Relaxed structures: Ba3RhC3N3

A uniaxial stress strained Ba3RhC3N3 along [11-20]. Positive strain is tensile. The atoms and the rest of the lattice relaxed, so that the only stress is the imposed one.

Ba3RhC3N3 (P63/m), relaxed in PBEsol (GPAW):
{"group": "P6_3/m", "cell": {"a": 9.201, "c": 5.751}, "sites": [["Ba", "6h", 0.0681, 0.6918, 0.75], ["C", "6h", 0.1456, 0.6985, 0.25], ["N", "6h", 0.0266, 0.7246, 0.25], ["Rh", "2c", "1/3", "2/3", 0.25]]}

Ba3RhC3N3 (P63/m), -1.6% uniaxial strain along [11-20], relaxed in r2SCAN (VASP):
{"group": "P2_1/m", "cell": {"a": 9.118, "b": 5.82, "c": 9.289, "beta": 119.32}, "sites": [["Ba", "2e", 0.0703, 0.75, 0.6974], ["Ba", "2e", 0.3097, 0.75, 0.3781], ["Ba", "2e", 0.3735, 0.25, 0.0685], ["C", "2e", 0.1431, 0.25, 0.7017], ["C", "2e", 0.3016, 0.25, 0.4493], ["C", "2e", 0.4509, 0.75, 0.1466], ["N", "2e", 0.0289, 0.25, 0.7359], ["N", "2e", 0.2769, 0.25, 0.3066], ["N", "2e", 0.3074, 0.75, 0.0278], ["Rh", "2e", 0.3307, 0.25, 0.666]]}

Ba3RhC3N3 (P63/m), -1.6% uniaxial strain along [11-20], relaxed in PBEsol (GPAW):
{"group": "P2_1/m", "cell": {"a": 9.054, "b": 5.757, "c": 9.225, "beta": 119.33}, "sites": [["Ba", "2e", 0.0699, 0.75, 0.6956], ["Ba", "2e", 0.3113, 0.75, 0.3793], ["Ba", "2e", 0.3747, 0.25, 0.0678], ["C", "2e", 0.143, 0.25, 0.7024], ["C", "2e", 0.3009, 0.25, 0.4483], ["C", "2e", 0.4503, 0.75, 0.1464], ["N", "2e", 0.0276, 0.25, 0.7368], ["N", "2e", 0.2766, 0.25, 0.3045], ["N", "2e", 0.3059, 0.75, 0.0258], ["Rh", "2e", 0.3307, 0.25, 0.6658]]}

Ba3RhC3N3 (P63/m), -0.8% uniaxial strain along [11-20], relaxed in r2SCAN (VASP):
{"group": "P2_1/m", "cell": {"a": 9.192, "b": 5.818, "c": 9.276, "beta": 119.67}, "sites": [["Ba", "2e", 0.0694, 0.75, 0.6952], ["Ba", "2e", 0.3081, 0.75, 0.3766], ["Ba", "2e", 0.3744, 0.25, 0.0685], ["C", "2e", 0.1446, 0.25, 0.6998], ["C", "2e", 0.3018, 0.25, 0.4486], ["C", "2e", 0.4493, 0.75, 0.1462], ["N", "2e", 0.0285, 0.25, 0.73], ["N", "2e", 0.2762, 0.25, 0.3051], ["N", "2e", 0.3055, 0.75, 0.028], ["Rh", "2e", 0.3321, 0.25, 0.6663]]}

Ba3RhC3N3 (P63/m), -0.8% uniaxial strain along [11-20], relaxed in PBEsol (GPAW):
{"group": "P2_1/m", "cell": {"a": 9.128, "b": 5.754, "c": 9.212, "beta": 119.66}, "sites": [["Ba", "2e", 0.069, 0.75, 0.6933], ["Ba", "2e", 0.3098, 0.75, 0.3778], ["Ba", "2e", 0.3758, 0.25, 0.0678], ["C", "2e", 0.1445, 0.25, 0.7001], ["C", "2e", 0.3011, 0.25, 0.4474], ["C", "2e", 0.4487, 0.75, 0.1461], ["N", "2e", 0.027, 0.25, 0.7301], ["N", "2e", 0.2756, 0.25, 0.3027], ["N", "2e", 0.3041, 0.75, 0.0257], ["Rh", "2e", 0.3321, 0.25, 0.666]]}

Ba3RhC3N3 (P63/m), +0.8% uniaxial strain along [11-20], relaxed in r2SCAN (VASP):
{"group": "P2_1/m", "cell": {"a": 9.255, "b": 5.809, "c": 9.257, "beta": 119.4}, "sites": [["Ba", "2e", 0.0682, 0.75, 0.3755], ["Ba", "2e", 0.3046, 0.75, 0.9312], ["Ba", "2e", 0.3761, 0.25, 0.307], ["C", "2e", 0.1471, 0.25, 0.4504], ["C", "2e", 0.3021, 0.25, 0.8546], ["C", "2e", 0.4472, 0.75, 0.3012], ["N", "2e", 0.0287, 0.25, 0.3082], ["N", "2e", 0.275, 0.25, 0.9722], ["N", "2e", 0.3027, 0.75, 0.2733], ["Rh", "2e", 0.334, 0.25, 0.6671]]}

Ba3RhC3N3 (P63/m), +0.8% uniaxial strain along [11-20], relaxed in PBEsol (GPAW):
{"group": "P2_1/m", "cell": {"a": 9.187, "b": 5.748, "c": 9.191, "beta": 119.38}, "sites": [["Ba", "2e", 0.0684, 0.25, 0.6939], ["Ba", "2e", 0.309, 0.25, 0.3776], ["Ba", "2e", 0.377, 0.75, 0.0678], ["C", "2e", 0.1449, 0.75, 0.6989], ["C", "2e", 0.3005, 0.75, 0.4465], ["C", "2e", 0.4498, 0.25, 0.1469], ["N", "2e", 0.0261, 0.75, 0.726], ["N", "2e", 0.2736, 0.75, 0.3012], ["N", "2e", 0.3065, 0.25, 0.0269], ["Rh", "2e", 0.3326, 0.75, 0.666]]}

Ba3RhC3N3 (P63/m), +1.6% uniaxial strain along [11-20], relaxed in r2SCAN (VASP):
{"group": "P2_1/m", "cell": {"a": 9.247, "b": 5.805, "c": 9.248, "beta": 118.8}, "sites": [["Ba", "2e", 0.0681, 0.75, 0.3759], ["Ba", "2e", 0.3026, 0.75, 0.9309], ["Ba", "2e", 0.3772, 0.25, 0.3076], ["C", "2e", 0.1481, 0.25, 0.4524], ["C", "2e", 0.3015, 0.25, 0.8552], ["C", "2e", 0.447, 0.75, 0.3005], ["N", "2e", 0.0296, 0.25, 0.3118], ["N", "2e", 0.274, 0.25, 0.9729], ["N", "2e", 0.3025, 0.75, 0.272], ["Rh", "2e", 0.3342, 0.25, 0.6675]]}

Ba3RhC3N3 (P63/m), +1.6% uniaxial strain along [11-20], relaxed in PBEsol (GPAW):
{"group": "P2_1/m", "cell": {"a": 9.175, "b": 5.743, "c": 9.185, "beta": 118.78}, "sites": [["Ba", "2e", 0.0687, 0.25, 0.696], ["Ba", "2e", 0.3096, 0.25, 0.3787], ["Ba", "2e", 0.3772, 0.75, 0.0675], ["C", "2e", 0.1443, 0.75, 0.6993], ["C", "2e", 0.2998, 0.75, 0.4463], ["C", "2e", 0.4519, 0.25, 0.1479], ["N", "2e", 0.0256, 0.75, 0.7272], ["N", "2e", 0.272, 0.75, 0.3008], ["N", "2e", 0.3104, 0.25, 0.0276], ["Rh", "2e", 0.3322, 0.75, 0.6657]]}

Ba3RhC3N3 (P63/m), +1.6% uniaxial strain along [11-20], other dimensions held, relaxed in r2SCAN (VASP):
{"group": "P2_1/m", "cell": {"a": 9.303, "b": 5.814, "c": 9.303, "beta": 119.21}, "sites": [["Ba", "2e", 0.069, 0.25, 0.6958], ["Ba", "2e", 0.3076, 0.25, 0.3768], ["Ba", "2e", 0.3762, 0.75, 0.0685], ["C", "2e", 0.1455, 0.75, 0.6979], ["C", "2e", 0.3014, 0.75, 0.4483], ["C", "2e", 0.452, 0.25, 0.1479], ["N", "2e", 0.0278, 0.75, 0.724], ["N", "2e", 0.2752, 0.75, 0.3051], ["N", "2e", 0.3112, 0.25, 0.0296], ["Rh", "2e", 0.3326, 0.75, 0.6661]]}

Ba3RhC3N3 (P63/m), +1.6% uniaxial strain along [11-20], other dimensions held, relaxed in PBEsol (GPAW):
{"group": "P2_1/m", "cell": {"a": 9.238, "b": 5.751, "c": 9.238, "beta": 119.21}, "sites": [["Ba", "2e", 0.0683, 0.25, 0.6938], ["Ba", "2e", 0.3094, 0.25, 0.3782], ["Ba", "2e", 0.3773, 0.75, 0.0678], ["C", "2e", 0.1452, 0.75, 0.6981], ["C", "2e", 0.3011, 0.75, 0.4475], ["C", "2e", 0.4511, 0.25, 0.1473], ["N", "2e", 0.0255, 0.75, 0.7229], ["N", "2e", 0.2753, 0.75, 0.3032], ["N", "2e", 0.3095, 0.25, 0.0271], ["Rh", "2e", 0.3328, 0.75, 0.6662]]}
